Relaxed structures: TaMoCo3Ni3

Biaxial strain was applied to TaMoCo3Ni3 in the (001) plane. Positive strain is tensile. Indices refer to the conventional cell of the ordered crystal (Pm). On the hexagonal axes of the simpler crystal in which Co and Ni aren't told apart, (001) is of the type {10-10}. The atoms and the rest of the lattice relaxed, so that the only stress is the imposed one.

TaMoCo3Ni3 (Pm), relaxed in PBEsol (SIESTA):
{"group": "Pm", "cell": {"a": 5.036, "b": 4.105, "c": 5.076, "beta": 119.06}, "sites": [["Co", "1a", 0.1567, 0, 0.3205], ["Co", "1a", 0.6823, 0, 0.8456], ["Co", "1b", 0.8368, 0.5, 0.6716], ["Mo", "1a", 0.666, 0, 0.3445], ["Ni", "1a", 0.162, 0, 0.8416], ["Ni", "1b", 0.3271, 0.5, 0.1578], ["Ni", "1b", 0.8342, 0.5, 0.16], ["Ta", "1b", 0.3348, 0.5, 0.6584]]}

TaMoCo3Ni3 (Pm), -0.75% biaxial strain in the (001) plane, relaxed in PBE (VASP):
{"group": "Pm", "cell": {"a": 5.055, "b": 4.126, "c": 5.152, "beta": 118.66}, "sites": [["Co", "1a", 0.1562, 0, 0.3199], ["Co", "1a", 0.6821, 0, 0.846], ["Co", "1b", 0.8372, 0.5, 0.671], ["Mo", "1a", 0.6671, 0, 0.3484], ["Ni", "1a", 0.1635, 0, 0.8432], ["Ni", "1b", 0.3267, 0.5, 0.1566], ["Ni", "1b", 0.833, 0.5, 0.159], ["Ta", "1b", 0.3342, 0.5, 0.6558]]}

TaMoCo3Ni3 (Pm), -0.75% biaxial strain in the (001) plane, relaxed in PBEsol (SIESTA):
{"group": "Pm", "cell": {"a": 4.998, "b": 4.074, "c": 5.091, "beta": 118.73}, "sites": [["Co", "1a", 0.1567, 0, 0.3199], ["Co", "1a", 0.6821, 0, 0.8461], ["Co", "1b", 0.8371, 0.5, 0.6718], ["Mo", "1a", 0.6674, 0, 0.3461], ["Ni", "1a", 0.1628, 0, 0.8425], ["Ni", "1b", 0.3266, 0.5, 0.1572], ["Ni", "1b", 0.8334, 0.5, 0.1592], ["Ta", "1b", 0.3338, 0.5, 0.6571]]}

TaMoCo3Ni3 (Pm), -1.5% biaxial strain in the (001) plane, relaxed in PBE (VASP):
{"group": "Pm", "cell": {"a": 5.017, "b": 4.094, "c": 5.168, "beta": 118.33}, "sites": [["Co", "1a", 0.1558, 0, 0.3194], ["Co", "1a", 0.6819, 0, 0.8465], ["Co", "1b", 0.8378, 0.5, 0.6714], ["Mo", "1a", 0.6683, 0, 0.3502], ["Ni", "1a", 0.1644, 0, 0.8445], ["Ni", "1b", 0.3264, 0.5, 0.1557], ["Ni", "1b", 0.8322, 0.5, 0.1581], ["Ta", "1b", 0.3333, 0.5, 0.6542]]}

TaMoCo3Ni3 (Pm), -1.5% biaxial strain in the (001) plane, relaxed in PBEsol (SIESTA):
{"group": "Pm", "cell": {"a": 4.96, "b": 4.043, "c": 5.108, "beta": 118.37}, "sites": [["Co", "1a", 0.1563, 0, 0.3194], ["Co", "1a", 0.6817, 0, 0.8468], ["Co", "1b", 0.8378, 0.5, 0.672], ["Mo", "1a", 0.6684, 0, 0.3482], ["Ni", "1a", 0.1642, 0, 0.8441], ["Ni", "1b", 0.3266, 0.5, 0.1563], ["Ni", "1b", 0.8323, 0.5, 0.1581], ["Ta", "1b", 0.3328, 0.5, 0.6551]]}

TaMoCo3Ni3 (Pm), -2.25% biaxial strain in the (001) plane, relaxed in PBE (VASP):
{"group": "Pm", "cell": {"a": 4.979, "b": 4.063, "c": 5.186, "beta": 117.99}, "sites": [["Co", "1a", 0.1553, 0, 0.3186], ["Co", "1a", 0.6817, 0, 0.8471], ["Co", "1b", 0.8384, 0.5, 0.672], ["Mo", "1a", 0.6695, 0, 0.3523], ["Ni", "1a", 0.1654, 0, 0.8458], ["Ni", "1b", 0.326, 0.5, 0.1547], ["Ni", "1b", 0.8314, 0.5, 0.1571], ["Ta", "1b", 0.3323, 0.5, 0.6524]]}

TaMoCo3Ni3 (Pm), -2.25% biaxial strain in the (001) plane, relaxed in PBEsol (SIESTA):
{"group": "Pm", "cell": {"a": 4.922, "b": 4.012, "c": 5.124, "beta": 117.99}, "sites": [["Co", "1a", 0.1558, 0, 0.3193], ["Co", "1a", 0.6818, 0, 0.848], ["Co", "1b", 0.8381, 0.5, 0.672], ["Mo", "1a", 0.6691, 0, 0.3498], ["Ni", "1a", 0.1649, 0, 0.8456], ["Ni", "1b", 0.3262, 0.5, 0.1549], ["Ni", "1b", 0.832, 0.5, 0.157], ["Ta", "1b", 0.3321, 0.5, 0.6535]]}

TaMoCo3Ni3 (Pm), -2.25% biaxial strain in the (001) plane, other dimensions held, relaxed in PBE (VASP):
{"group": "Pm", "cell": {"a": 4.979, "b": 4.063, "c": 5.111, "beta": 118.44}, "sites": [["Co", "1a", 0.156, 0, 0.3196], ["Co", "1a", 0.682, 0, 0.8468], ["Co", "1b", 0.8379, 0.5, 0.6716], ["Mo", "1a", 0.6679, 0, 0.3485], ["Ni", "1a", 0.1641, 0, 0.8442], ["Ni", "1b", 0.3261, 0.5, 0.1558], ["Ni", "1b", 0.8327, 0.5, 0.1582], ["Ta", "1b", 0.3335, 0.5, 0.6552]]}

TaMoCo3Ni3 (Pm), -2.25% biaxial strain in the (001) plane, other dimensions held, relaxed in PBEsol (SIESTA):
{"group": "Pm", "cell": {"a": 4.922, "b": 4.012, "c": 5.049, "beta": 118.51}, "sites": [["Co", "1a", 0.1565, 0, 0.3203], ["Co", "1a", 0.682, 0, 0.8472], ["Co", "1b", 0.8377, 0.5, 0.6718], ["Mo", "1a", 0.6674, 0, 0.3461], ["Ni", "1a", 0.1638, 0, 0.8442], ["Ni", "1b", 0.3263, 0.5, 0.1561], ["Ni", "1b", 0.8331, 0.5, 0.1581], ["Ta", "1b", 0.3333, 0.5, 0.6562]]}
